Trigonal BiVO3 from first principles

BiVO3 was built from BiFeO3 (R3m) by replacing Fe by V.

VASP relaxed the cell in PBEsol, with PBE PAW potentials (O, V_sv, Bi_d), a 520 eV cutoff, Gaussian smearing of 0.1 eV. A copy was also relaxed with the machine-learned potential MACE-MPA-0.

Computing times, on virtual CPUs of a shared server
Method | k-points | One run
PBEsol (VASP) | 10×10×10 | 3.2 min on 1 CPU
MACE-MPA-0 | n/a | under 1 s on 1 CPU
One run is the wall time to compute the 5-atom cell from scratch, at fixed geometry with those k-points, plus any analysis of its bands, orbitals and charges, which differs between methods.

A machine-learned potential finds that this structure, once disturbed, distorts and gains at least 42 meV per atom. The density of states is a broadened average over interpolated bands, and can be 20% or more from the value at the Fermi level itself. PBEsol often misses the gap of magnetic compounds like this one. Bulk BiVO3 was computed with parallel spins. At its relaxed geometry under PBEsol, the lower of two antiparallel starts ends within 15 meV per magnetic atom, so the true order is left open.

Property | PBEsol | MACE-MPA-0
Formation energy (eV/atom) | −1.766 | n/a
Spin moment per atom (μB) | 0.39 | n/a
Volume per atom (Å³) | 12.24 | 13.72
Bulk modulus (GPa) | n/a | 81
Density of states at E_F (states/eV per atom) | 0.62 | n/a

It has no band gap in PBEsol, and the states at the Fermi level are mainly V d.

At 0 K, MACE-MPA-0 finds it unstable, with imaginary vibration in a supercell of 40 atoms (down to 140i cm⁻¹).

data_BiVO3
_symmetry_space_group_name_H-M 'R3m'
_symmetry_Int_Tables_number 160
_cell_length_a 5.55
_cell_length_b 5.55
_cell_length_c 6.885
_cell_angle_alpha 90
_cell_angle_beta 90
_cell_angle_gamma 120
loop_
_atom_site_label
_atom_site_fract_x
_atom_site_fract_y
_atom_site_fract_z
O1 0.3493 0.1746 0.0885
V1 0 0 0.9491
Bi1 0 0 0.5125